Relaxed structures: Al3P2As

A uniaxial stress strained Al3P2As along [1-100]. Positive strain is tensile. Indices refer to the conventional cell of the ordered crystal (P3m1). On the cubic axes of the simpler crystal in which P and As aren't told apart, [1-100] is of the type <211>. The atoms and the rest of the lattice relaxed, so that the only stress is the imposed one.

Al3P2As (P3m1), relaxed in r2SCAN (VASP):
{"group": "P3m1", "cell": {"a": 3.917, "c": 9.595}, "sites": [["Al", "1a", 0, 0, 0.9937], ["Al", "1b", "1/3", "2/3", 0.3398], ["Al", "1c", "2/3", "1/3", 0.6667], ["As", "1a", 0, 0, 0.2493], ["P", "1b", "1/3", "2/3", 0.5867], ["P", "1c", "2/3", "1/3", 0.9139]]}

Al3P2As (P3m1), relaxed in WC (GPAW):
{"group": "P3m1", "cell": {"a": 3.919, "c": 9.599}, "sites": [["Al", "1a", 0, 0, 0.9933], ["Al", "1b", "1/3", "2/3", 0.3401], ["Al", "1c", "2/3", "1/3", 0.6667], ["As", "1a", 0, 0, 0.2491], ["P", "1b", "1/3", "2/3", 0.587], ["P", "1c", "2/3", "1/3", 0.9138]]}

Al3P2As (P3m1), -0.75% uniaxial strain along [1-100], relaxed in r2SCAN (VASP):
{"group": "Cm", "cell": {"a": 6.733, "b": 3.927, "c": 9.607, "beta": 90.19}, "sites": [["Al", "2a", 0.0004, 0, 0.0062], ["Al", "2a", 0.167, 0.5, 0.3331], ["Al", "2a", 0.3338, 0, 0.6601], ["As", "2a", 0.4996, 0.5, 0.7509], ["P", "2a", 0.1663, 0.5, 0.0863], ["P", "2a", 0.333, 0, 0.4135]]}

Al3P2As (P3m1), -0.75% uniaxial strain along [1-100], relaxed in PBEsol (VASP):
{"group": "Cm", "cell": {"a": 6.734, "b": 3.928, "c": 9.608, "beta": 90.2}, "sites": [["Al", "2a", 0.0004, 0, 0.0065], ["Al", "2a", 0.167, 0.5, 0.3331], ["Al", "2a", 0.3338, 0, 0.6597], ["As", "2a", 0.4996, 0.5, 0.7512], ["P", "2a", 0.1663, 0.5, 0.0863], ["P", "2a", 0.3329, 0, 0.4132]]}

Al3P2As (P3m1), -0.75% uniaxial strain along [1-100], relaxed in WC (GPAW):
{"group": "Cm", "cell": {"a": 6.737, "b": 3.929, "c": 9.612, "beta": 90.2}, "sites": [["Al", "2a", 0.0004, 0, 0.0065], ["Al", "2a", 0.167, 0.5, 0.3331], ["Al", "2a", 0.3338, 0, 0.6597], ["As", "2a", 0.4996, 0.5, 0.7511], ["P", "2a", 0.1663, 0.5, 0.0863], ["P", "2a", 0.3329, 0, 0.4132]]}

Al3P2As (P3m1), +0.75% uniaxial strain along [1-100], relaxed in r2SCAN (VASP):
{"group": "Cm", "cell": {"a": 6.835, "b": 3.908, "c": 9.583, "beta": 90.18}, "sites": [["Al", "2a", 0.0003, 0, 0.0065], ["Al", "2a", 0.1671, 0.5, 0.6604], ["Al", "2a", 0.3336, 0, 0.3335], ["As", "2a", 0.4996, 0.5, 0.7505], ["P", "2a", 0.1663, 0.5, 0.4132], ["P", "2a", 0.333, 0, 0.0859]]}

Al3P2As (P3m1), +0.75% uniaxial strain along [1-100], relaxed in PBEsol (VASP):
{"group": "Cm", "cell": {"a": 6.836, "b": 3.908, "c": 9.582, "beta": 90.19}, "sites": [["Al", "2a", 0.0004, 0, 0.0069], ["Al", "2a", 0.1671, 0.5, 0.6601], ["Al", "2a", 0.3337, 0, 0.3335], ["As", "2a", 0.4996, 0.5, 0.7507], ["P", "2a", 0.1663, 0.5, 0.4128], ["P", "2a", 0.333, 0, 0.086]]}

Al3P2As (P3m1), +0.75% uniaxial strain along [1-100], relaxed in WC (GPAW):
{"group": "Cm", "cell": {"a": 6.838, "b": 3.909, "c": 9.585, "beta": 90.19}, "sites": [["Al", "2a", 0.0004, 0, 0.0069], ["Al", "2a", 0.1671, 0.5, 0.6601], ["Al", "2a", 0.3337, 0, 0.3335], ["As", "2a", 0.4996, 0.5, 0.7507], ["P", "2a", 0.1663, 0.5, 0.4128], ["P", "2a", 0.333, 0, 0.086]]}

Al3P2As (P3m1), +1.5% uniaxial strain along [1-100], relaxed in r2SCAN (VASP):
{"group": "Cm", "cell": {"a": 6.886, "b": 3.899, "c": 9.57, "beta": 90.35}, "sites": [["Al", "2a", 0.0007, 0, 0.0067], ["Al", "2a", 0.1675, 0.5, 0.6606], ["Al", "2a", 0.3339, 0, 0.3336], ["As", "2a", 0.4993, 0.5, 0.7503], ["P", "2a", 0.166, 0.5, 0.413], ["P", "2a", 0.3327, 0, 0.0857]]}

Al3P2As (P3m1), +1.5% uniaxial strain along [1-100], relaxed in PBEsol (VASP):
{"group": "Cm", "cell": {"a": 6.887, "b": 3.898, "c": 9.568, "beta": 90.37}, "sites": [["Al", "2a", 0.0007, 0, 0.0071], ["Al", "2a", 0.1675, 0.5, 0.6603], ["Al", "2a", 0.334, 0, 0.3337], ["As", "2a", 0.4992, 0.5, 0.7505], ["P", "2a", 0.1659, 0.5, 0.4126], ["P", "2a", 0.3327, 0, 0.0858]]}

Al3P2As (P3m1), +1.5% uniaxial strain along [1-100], relaxed in WC (GPAW):
{"group": "Cm", "cell": {"a": 6.889, "b": 3.9, "c": 9.572, "beta": 90.36}, "sites": [["Al", "2a", 0.0007, 0, 0.0071], ["Al", "2a", 0.1675, 0.5, 0.6603], ["Al", "2a", 0.334, 0, 0.3337], ["As", "2a", 0.4992, 0.5, 0.7505], ["P", "2a", 0.1659, 0.5, 0.4126], ["P", "2a", 0.3327, 0, 0.0858]]}

Al3P2As (P3m1), +1.5% uniaxial strain along [1-100], other dimensions held, relaxed in r2SCAN (VASP):
{"group": "Cm", "cell": {"a": 6.886, "b": 3.917, "c": 9.595, "beta": 90.0}, "sites": [["Al", "2a", 0.0007, 0, 0.0066], ["Al", "2a", 0.1674, 0.5, 0.6606], ["Al", "2a", 0.3339, 0, 0.3336], ["As", "2a", 0.4992, 0.5, 0.7503], ["P", "2a", 0.166, 0.5, 0.4131], ["P", "2a", 0.3328, 0, 0.0858]]}

Al3P2As (P3m1), +1.5% uniaxial strain along [1-100], other dimensions held, relaxed in PBEsol (VASP):
{"group": "Cm", "cell": {"a": 6.887, "b": 3.917, "c": 9.595, "beta": 90.0}, "sites": [["Al", "2a", 0.0008, 0, 0.007], ["Al", "2a", 0.1674, 0.5, 0.6603], ["Al", "2a", 0.3339, 0, 0.3337], ["As", "2a", 0.4992, 0.5, 0.7505], ["P", "2a", 0.1659, 0.5, 0.4127], ["P", "2a", 0.3328, 0, 0.0858]]}

Al3P2As (P3m1), +1.5% uniaxial strain along [1-100], other dimensions held, relaxed in WC (GPAW):
{"group": "Cm", "cell": {"a": 6.889, "b": 3.919, "c": 9.599, "beta": 90.0}, "sites": [["Al", "2a", 0.0008, 0, 0.007], ["Al", "2a", 0.1674, 0.5, 0.6603], ["Al", "2a", 0.3339, 0, 0.3337], ["As", "2a", 0.4992, 0.5, 0.7505], ["P", "2a", 0.1659, 0.5, 0.4127], ["P", "2a", 0.3328, 0, 0.0858]]}
